Relaxed structures: Mn3Fe3PtCo

Biaxial strain was applied to Mn3Fe3PtCo in the (001) plane. Positive strain is tensile. The atoms and the rest of the lattice relaxed, so that the only stress is the imposed one.

Mn3Fe3PtCo (P4mm), spin-polarized, relaxed in PBEsol (VASP) (doubtful):
{"group": "P4mm", "cell": {"a": 3.534, "c": 7.088}, "sites": [["Co", "1a", 0, 0, 0.9996], ["Fe", "1b", 0.5, 0.5, 0.5042], ["Fe", "2c", 0, 0.5, 0.2367], ["Mn", "1b", 0.5, 0.5, 0.993], ["Mn", "2c", 0, 0.5, 0.764], ["Pt", "1a", 0, 0, 0.502]]}

Mn3Fe3PtCo (P4mm), -0.75% biaxial strain in the (001) plane, spin-polarized, relaxed in PBEsol (VASP) (doubtful):
{"group": "P4mm", "cell": {"a": 3.507, "c": 7.134}, "sites": [["Co", "1a", 0, 0, 0.9996], ["Fe", "1b", 0.5, 0.5, 0.5047], ["Fe", "2c", 0, 0.5, 0.2369], ["Mn", "1b", 0.5, 0.5, 0.9935], ["Mn", "2c", 0, 0.5, 0.7633], ["Pt", "1a", 0, 0, 0.5017]]}

Mn3Fe3PtCo (P4mm), +0.75% biaxial strain in the (001) plane, spin-polarized, relaxed in PBEsol (VASP) (doubtful):
{"group": "P4mm", "cell": {"a": 3.56, "c": 7.043}, "sites": [["Co", "1a", 0, 0, 0.9996], ["Fe", "1b", 0.5, 0.5, 0.5035], ["Fe", "2c", 0, 0.5, 0.2364], ["Mn", "1b", 0.5, 0.5, 0.9924], ["Mn", "2c", 0, 0.5, 0.7647], ["Pt", "1a", 0, 0, 0.5023]]}

Mn3Fe3PtCo (P4mm), +1.5% biaxial strain in the (001) plane, spin-polarized, relaxed in PBEsol (VASP) (doubtful):
{"group": "P4mm", "cell": {"a": 3.587, "c": 6.998}, "sites": [["Co", "1a", 0, 0, 0.9995], ["Fe", "1b", 0.5, 0.5, 0.5033], ["Fe", "2c", 0, 0.5, 0.2363], ["Mn", "1b", 0.5, 0.5, 0.992], ["Mn", "2c", 0, 0.5, 0.7651], ["Pt", "1a", 0, 0, 0.5025]]}

Mn3Fe3PtCo (P4mm), +1.5% biaxial strain in the (001) plane, other dimensions held, spin-polarized, relaxed in PBEsol (VASP) (doubtful):
{"group": "P4mm", "cell": {"a": 3.587, "c": 7.088}, "sites": [["Co", "1a", 0, 0, 0.9993], ["Fe", "1b", 0.5, 0.5, 0.5027], ["Fe", "2c", 0, 0.5, 0.2363], ["Mn", "1b", 0.5, 0.5, 0.9919], ["Mn", "2c", 0, 0.5, 0.7653], ["Pt", "1a", 0, 0, 0.5028]]}
